Crystal record: TaRe2Se4Te2 (P3m1)

This crystal was derived from TaMo2Se4Te2 (P3m1) by replacing Mo by Re.

Structure relaxed by r2SCAN+D3(BJ) in the program VASP. Relaxed separately: rev-vdW-DF2 (VASP).

Computing times, on virtual CPUs of a shared AMD EPYC server
Method | k-points | One run
r2SCAN+D3(BJ) (VASP) | 12×12×2 | not given
r2SCAN+D3(BJ) (GPAW) | 12×12×2 | 5.9 min on 8 CPUs
rev-vdW-DF2 (VASP) | 12×12×2 | not given
r2SCAN+rVV10 (VASP) | 12×12×2 | not given
One run is the wall time to compute the 9-atom cell from scratch, at fixed geometry with those k-points, plus any analysis of its bands, orbitals and charges, which differs between methods.

A machine-learned potential finds that this structure, once disturbed, distorts and gains at least 57 meV per atom. The density of states is a broadened average over interpolated bands, and can be 20% or more from the value at the Fermi level itself.

The crystal is trigonal (P3m1). Its primitive cell in POSCAR format:
TaRe2Se4Te2
1.0
3.494 0 0
-1.747 3.0259 0
0 0 20.0674
Se Re Te Ta
4 2 2 1
Direct
0 0 0.5933
0 0 0.7447
0.3333 0.6667 0.2853
0.3333 0.6667 0.4364
0 0 0.3609
0.3333 0.6667 0.6687
0.3333 0.6667 0.092
0.3333 0.6667 0.9042
0 0 0.9979

Property | r2SCAN+D3(BJ) | rev-vdW-DF2
Formation energy (eV/atom) | −0.183 | −0.119
Volume per atom (Å³) | 23.57 | 23.53
Density of states at E_F (states/eV per atom) | 0.79 | 0.96

It has no band gap in r2SCAN+D3(BJ), and the states at the Fermi level are mainly Re d and Ta d.